Relaxed structures: Zr3GeO8

In Zr3GeO8, a fraction x of the Zr atoms was replaced by Ti. Every composition used one cell of 12 atoms with 3 of these sites, and the atoms and the lattice relaxed.

Zr3GeO8 (Pmmm), relaxed in optPBE-vdW (VASP):
{"group": "Pmmm", "cell": {"a": 3.2, "b": 6.781, "c": 6.868}, "sites": [["Ge", "1a", 0, 0, 0], ["O", "2m", 0, 0.2917, 0], ["O", "2n", 0, 0.1943, 0.5], ["O", "2s", 0.5, 0, 0.1833], ["O", "2t", 0.5, 0.5, 0.3038], ["Zr", "1d", 0.5, 0, 0.5], ["Zr", "1f", 0.5, 0.5, 0], ["Zr", "1g", 0, 0.5, 0.5]]}

Zr3GeO8 (Pmmm), relaxed in r2SCAN+SOC (our DFT code):
{"group": "Pmmm", "cell": {"a": 3.171, "b": 6.709, "c": 6.803}, "sites": [["Ge", "1a", 0, 0, 0], ["O", "2m", 0, 0.2896, 0], ["O", "2n", 0, 0.1943, 0.5], ["O", "2s", 0.5, 0, 0.1817], ["O", "2t", 0.5, 0.5, 0.3036], ["Zr", "1d", 0.5, 0, 0.5], ["Zr", "1f", 0.5, 0.5, 0], ["Zr", "1g", 0, 0.5, 0.5]]}

Zr2TiGeO8 (Pmmm), unstable to distortion according to a learned potential, relaxed in r2SCAN (our DFT code):
{"group": "Pmmm", "cell": {"a": 3.092, "b": 6.671, "c": 6.682}, "sites": [["Ge", "1a", 0, 0, 0], ["O", "2o", 0.5, 0.1807, 0], ["O", "2p", 0.5, 0.2928, 0.5], ["O", "2q", 0, 0, 0.3023], ["O", "2r", 0, 0.5, 0.196], ["Ti", "1d", 0.5, 0, 0.5], ["Zr", "1f", 0.5, 0.5, 0], ["Zr", "1g", 0, 0.5, 0.5]]}

Zr2TiGeO8 (Pmmm), unstable to distortion according to a learned potential, relaxed in PBEsol (our DFT code):
{"group": "Pmmm", "cell": {"a": 3.083, "b": 6.665, "c": 6.678}, "sites": [["Ge", "1a", 0, 0, 0], ["O", "2o", 0.5, 0.1818, 0], ["O", "2p", 0.5, 0.2932, 0.5], ["O", "2q", 0, 0, 0.3036], ["O", "2r", 0, 0.5, 0.1959], ["Ti", "1d", 0.5, 0, 0.5], ["Zr", "1f", 0.5, 0.5, 0], ["Zr", "1g", 0, 0.5, 0.5]]}

Zr2TiGeO8 (Pmmm), unstable to distortion according to a learned potential, relaxed in optPBE-vdW (VASP):
{"group": "Pmmm", "cell": {"a": 3.123, "b": 6.742, "c": 6.757}, "sites": [["Ge", "1a", 0, 0, 0], ["O", "2o", 0.5, 0.1822, 0], ["O", "2p", 0.5, 0.2936, 0.5], ["O", "2q", 0, 0, 0.3039], ["O", "2r", 0, 0.5, 0.1958], ["Ti", "1d", 0.5, 0, 0.5], ["Zr", "1f", 0.5, 0.5, 0], ["Zr", "1g", 0, 0.5, 0.5]]}

Zr2TiGeO8 (Pmmm), unstable to distortion according to a learned potential, relaxed in r2SCAN+SOC (our DFT code):
{"group": "Pmmm", "cell": {"a": 3.092, "b": 6.671, "c": 6.682}, "sites": [["Ge", "1a", 0, 0, 0], ["O", "2o", 0.5, 0.1807, 0], ["O", "2p", 0.5, 0.2928, 0.5], ["O", "2q", 0, 0, 0.3023], ["O", "2r", 0, 0.5, 0.196], ["Ti", "1d", 0.5, 0, 0.5], ["Zr", "1f", 0.5, 0.5, 0], ["Zr", "1g", 0, 0.5, 0.5]]}

ZrTi2GeO8 (Pmmm), relaxed in r2SCAN (our DFT code):
{"group": "Pmmm", "cell": {"a": 3.014, "b": 6.563, "c": 6.564}, "sites": [["Ge", "1a", 0, 0, 0], ["O", "2m", 0, 0.3002, 0], ["O", "2n", 0, 0.1849, 0.5], ["O", "2s", 0.5, 0, 0.1889], ["O", "2t", 0.5, 0.5, 0.292], ["Ti", "1d", 0.5, 0, 0.5], ["Ti", "1f", 0.5, 0.5, 0], ["Zr", "1g", 0, 0.5, 0.5]]}

ZrTi2GeO8 (Pmmm), relaxed in PBEsol (our DFT code):
{"group": "Pmmm", "cell": {"a": 3.006, "b": 6.561, "c": 6.561}, "sites": [["Ge", "1a", 0, 0, 0], ["O", "2m", 0, 0.3013, 0], ["O", "2n", 0, 0.185, 0.5], ["O", "2s", 0.5, 0, 0.1901], ["O", "2t", 0.5, 0.5, 0.2923], ["Ti", "1d", 0.5, 0, 0.5], ["Ti", "1f", 0.5, 0.5, 0], ["Zr", "1g", 0, 0.5, 0.5]]}

ZrTi2GeO8 (Pmmm), relaxed in r2SCAN+SOC (our DFT code):
{"group": "Pmmm", "cell": {"a": 3.014, "b": 6.563, "c": 6.564}, "sites": [["Ge", "1a", 0, 0, 0], ["O", "2m", 0, 0.3002, 0], ["O", "2n", 0, 0.1849, 0.5], ["O", "2s", 0.5, 0, 0.1889], ["O", "2t", 0.5, 0.5, 0.292], ["Ti", "1d", 0.5, 0, 0.5], ["Ti", "1f", 0.5, 0.5, 0], ["Zr", "1g", 0, 0.5, 0.5]]}

Ti3GeO8 (Pmmm), relaxed in optPBE-vdW (VASP):
{"group": "Pmmm", "cell": {"a": 2.955, "b": 6.526, "c": 6.542}, "sites": [["Ge", "1a", 0, 0, 0], ["O", "2m", 0, 0.301, 0], ["O", "2n", 0, 0.1949, 0.5], ["O", "2s", 0.5, 0, 0.1908], ["O", "2t", 0.5, 0.5, 0.3044], ["Ti", "1d", 0.5, 0, 0.5], ["Ti", "1f", 0.5, 0.5, 0], ["Ti", "1g", 0, 0.5, 0.5]]}

Ti3GeO8 (Pmmm), relaxed in r2SCAN+SOC (our DFT code):
{"group": "Pmmm", "cell": {"a": 2.924, "b": 6.444, "c": 6.464}, "sites": [["Ge", "1a", 0, 0, 0], ["O", "2m", 0, 0.2998, 0], ["O", "2n", 0, 0.1951, 0.5], ["O", "2s", 0.5, 0, 0.1898], ["O", "2t", 0.5, 0.5, 0.3042], ["Ti", "1d", 0.5, 0, 0.5], ["Ti", "1f", 0.5, 0.5, 0], ["Ti", "1g", 0, 0.5, 0.5]]}
